Relaxed structures: Bi2O2Se

Films of Bi2O2Se with (101) faces were cut to different thicknesses. Each has the bulk's composition, and bare surfaces. The in-plane lattice was held at the bulk's, and all atoms relaxed.

The (101) surface of Bi2O2Se (I4/mmm), 3.7 Å film, relaxed in PBEsol (GPAW):
5
Lattice="3.871 0 0 -1.9355 6.369 0 0 0 15.6159" pbc="T T F"
O 0 2.136 6.832
Bi 1.935 0.847 6.948
Se 1.935 5.193 7.808
Bi 0 3.17 8.668
O 1.935 1.882 8.784

The (101) surface of Bi2O2Se (I4/mmm), 7.4 Å film, relaxed in PBEsol (GPAW):
10
Lattice="3.871 0 0 -1.9355 6.369 0 0 0 19.3068" pbc="T T F"
Bi 1.935 0.685 6.758
O 0 1.965 6.818
Se 1.935 5.199 7.882
O 1.935 1.6 8.706
Bi 0 2.885 8.779
Bi 0 6.326 10.527
O 0 1.242 10.601
Se 1.935 4.012 11.425
O 1.935 0.877 12.488
Bi 0 2.157 12.549

The (101) surface of Bi2O2Se (I4/mmm), 11.1 Å film, relaxed in PBEsol (GPAW):
15
Lattice="3.871 0 0 -1.9355 6.369 0 0 0 22.9977" pbc="T T F"
Bi 1.935 0.605 6.697
O 0 1.87 6.806
Se 1.935 5.111 7.837
O 1.935 1.511 8.653
Bi 0 2.723 8.808
Bi 0 6.128 10.363
O 0 1.093 10.541
Se 1.935 4.018 11.499
O 1.935 0.573 12.457
Bi 0 1.907 12.635
Bi 0 5.312 14.189
O 0 0.155 14.345
Se 1.935 2.925 15.161
O 0 6.165 16.191
Bi 0 1.062 16.301
